Relaxed structures: Co2MnSb

Hydrostatic pressure was applied to Co2MnSb. The atoms and the lattice relaxed at each pressure.

Co2MnSb (Fm-3m), spin-polarized, relaxed in SCAN+rVV10 (VASP):
{"group": "Fm-3m", "cell": {"a": 5.951}, "sites": [["Co", "8c", 0.25, 0.25, 0.25], ["Mn", "4a", 0, 0, 0], ["Sb", "4b", 0, 0, 0.5]]}

Co2MnSb (Fm-3m), at 1.5 GPa, spin-polarized, relaxed in r2SCAN (our DFT code):
{"group": "Fm-3m", "cell": {"a": 5.957}, "sites": [["Co", "8c", 0.25, 0.25, 0.25], ["Mn", "4a", 0, 0, 0], ["Sb", "4b", 0, 0, 0.5]]}

Co2MnSb (Fm-3m), at 1.5 GPa, spin-polarized, relaxed in PBEsol (VASP):
{"group": "Fm-3m", "cell": {"a": 5.913}, "sites": [["Co", "8c", 0.25, 0.25, 0.25], ["Mn", "4a", 0, 0, 0], ["Sb", "4b", 0, 0, 0.5]]}

Co2MnSb (Fm-3m), at 1.5 GPa, spin-polarized, relaxed in LDA (our DFT code):
{"group": "Fm-3m", "cell": {"a": 5.839}, "sites": [["Co", "8c", 0.25, 0.25, 0.25], ["Mn", "4a", 0, 0, 0], ["Sb", "4b", 0, 0, 0.5]]}

Co2MnSb (Fm-3m), at 1.5 GPa, spin-polarized, relaxed in SCAN+rVV10 (VASP):
{"group": "Fm-3m", "cell": {"a": 5.934}, "sites": [["Co", "8c", 0.25, 0.25, 0.25], ["Mn", "4a", 0, 0, 0], ["Sb", "4b", 0, 0, 0.5]]}

Co2MnSb (Fm-3m), at 1.5 GPa, spin-polarized, relaxed in HSE06 (our DFT code):
{"group": "Fm-3m", "cell": {"a": 5.968}, "sites": [["Co", "8c", 0.25, 0.25, 0.25], ["Mn", "4a", 0, 0, 0], ["Sb", "4b", 0, 0, 0.5]]}

Co2MnSb (Fm-3m), at 3 GPa, spin-polarized, relaxed in r2SCAN (our DFT code):
{"group": "Fm-3m", "cell": {"a": 5.942}, "sites": [["Co", "8c", 0.25, 0.25, 0.25], ["Mn", "4a", 0, 0, 0], ["Sb", "4b", 0, 0, 0.5]]}

Co2MnSb (Fm-3m), at 3 GPa, spin-polarized, relaxed in PBEsol (VASP):
{"group": "Fm-3m", "cell": {"a": 5.898}, "sites": [["Co", "8c", 0.25, 0.25, 0.25], ["Mn", "4a", 0, 0, 0], ["Sb", "4b", 0, 0, 0.5]]}

Co2MnSb (Fm-3m), at 3 GPa, spin-polarized, relaxed in LDA (our DFT code):
{"group": "Fm-3m", "cell": {"a": 5.825}, "sites": [["Co", "8c", 0.25, 0.25, 0.25], ["Mn", "4a", 0, 0, 0], ["Sb", "4b", 0, 0, 0.5]]}

Co2MnSb (Fm-3m), at 3 GPa, spin-polarized, relaxed in SCAN+rVV10 (VASP):
{"group": "Fm-3m", "cell": {"a": 5.918}, "sites": [["Co", "8c", 0.25, 0.25, 0.25], ["Mn", "4a", 0, 0, 0], ["Sb", "4b", 0, 0, 0.5]]}

Co2MnSb (Fm-3m), at 3 GPa, spin-polarized, relaxed in HSE06 (our DFT code):
{"group": "Fm-3m", "cell": {"a": 5.951}, "sites": [["Co", "8c", 0.25, 0.25, 0.25], ["Mn", "4a", 0, 0, 0], ["Sb", "4b", 0, 0, 0.5]]}

Co2MnSb (Fm-3m), at 6 GPa, spin-polarized, relaxed in r2SCAN (our DFT code):
{"group": "Fm-3m", "cell": {"a": 5.912}, "sites": [["Co", "8c", 0.25, 0.25, 0.25], ["Mn", "4a", 0, 0, 0], ["Sb", "4b", 0, 0, 0.5]]}

Co2MnSb (Fm-3m), at 6 GPa, spin-polarized, relaxed in PBEsol (VASP):
{"group": "Fm-3m", "cell": {"a": 5.868}, "sites": [["Co", "8c", 0.25, 0.25, 0.25], ["Mn", "4a", 0, 0, 0], ["Sb", "4b", 0, 0, 0.5]]}

Co2MnSb (Fm-3m), at 6 GPa, spin-polarized, relaxed in LDA (our DFT code):
{"group": "Fm-3m", "cell": {"a": 5.798}, "sites": [["Co", "8c", 0.25, 0.25, 0.25], ["Mn", "4a", 0, 0, 0], ["Sb", "4b", 0, 0, 0.5]]}

Co2MnSb (Fm-3m), at 6 GPa, spin-polarized, relaxed in SCAN+rVV10 (VASP):
{"group": "Fm-3m", "cell": {"a": 5.89}, "sites": [["Co", "8c", 0.25, 0.25, 0.25], ["Mn", "4a", 0, 0, 0], ["Sb", "4b", 0, 0, 0.5]]}

Co2MnSb (Fm-3m), at 6 GPa, spin-polarized, relaxed in HSE06 (our DFT code):
{"group": "Fm-3m", "cell": {"a": 5.919}, "sites": [["Co", "8c", 0.25, 0.25, 0.25], ["Mn", "4a", 0, 0, 0], ["Sb", "4b", 0, 0, 0.5]]}
